Ba2HFCl2 (P-4m2)

Ba2HFCl2 was modelled from Sr2HFCl2 (P-4m2) by replacing Sr by Ba.

We optimised the atoms and lattice with plane-wave r2SCAN in our DFT code, keeping the symmetry. For comparison we relaxed it with the hybrid HSE06 (VASP), PBEsol (our DFT code) and the machine-learned potential SevenNet-l3i5+D3(BJ).

Computing times, on virtual CPUs of a shared AMD EPYC server
Method | k-points | One run
r2SCAN (our DFT code) | 6×6×4 | 35 s on 1 CPU
PBEsol (our DFT code) | 6×6×4 | 20 s on 1 CPU
TPSS (VASP) | 6×6×4 | not given
HSE12 (our DFT code) | 4×4×3 | 48 s on 1 CPU
HSE06 (VASP) | 4×4×3 | not given
SevenNet-l3i5+D3(BJ) | n/a | under 1 s on 1 CPU
One run is the wall time to compute the 6-atom cell from scratch, at fixed geometry with those k-points, plus any analysis of its bands, orbitals and charges, which differs between methods. Semilocal runs correct the energies, forces and stresses of HSE12 (our DFT code) and HSE06 (VASP) for a coarse k-mesh, and a single run's time leaves them out.

The HSE06 k-mesh is coarse, which can put its gap about 0.05 eV off.

Property | r2SCAN | HSE06 | PBEsol | SevenNet-l3i5+D3(BJ)
Band gap (eV) | 4.36 | 5.09 | 3.68 | n/a
Formation energy (eV/atom) | −2.750 | −2.592 | −2.505 | −2.572
Volume per atom (Å³) | 23.31 | 23.39 | 22.31 | 23.42
Mean static permittivity | 8.4 | n/a | 8.9 | n/a
Bulk modulus (GPa) | n/a | n/a | 43 | 39
Harmonic-mean electron mass (m_e) | 0.587 | 0.562 | 0.562 | n/a
Mean electronic permittivity | 3.11 | n/a | 3.44 | n/a
Shear modulus (GPa) | n/a | n/a | 20 | 17
Debye temperature from elasticity (K) | n/a | n/a | 249 | 228
Highest TO phonon at Γ (cm⁻¹) | 844 | 832 | 834 | 900

In r2SCAN the conduction edge is mainly Ba d. The cohesive energies that follow leave out zero-point motion and spin-orbit coupling. Auxiliary-field quantum Monte Carlo (AFQMC, in our DFT code with VASP) gives a cohesive energy of 4.38 ± 0.08 eV/atom at the r2SCAN geometry, while PBEsol gives 4.35, r2SCAN gives 4.39, Hartree-Fock gives 3.34 and the RPA on Hartree-Fock's orbitals gives 4.20.

At 0 K, r2SCAN finds no imaginary vibration at the zone centre.

Tetragonal, P-4m2 (No. 115), with a = 4.406 Å, c = 7.206 Å
H 1a (0, 0, 0)
F 1b (1/2, 1/2, 0)
Cl 2g (1/2, 0, 0.348)
Ba 2g (0, 1/2, 0.205)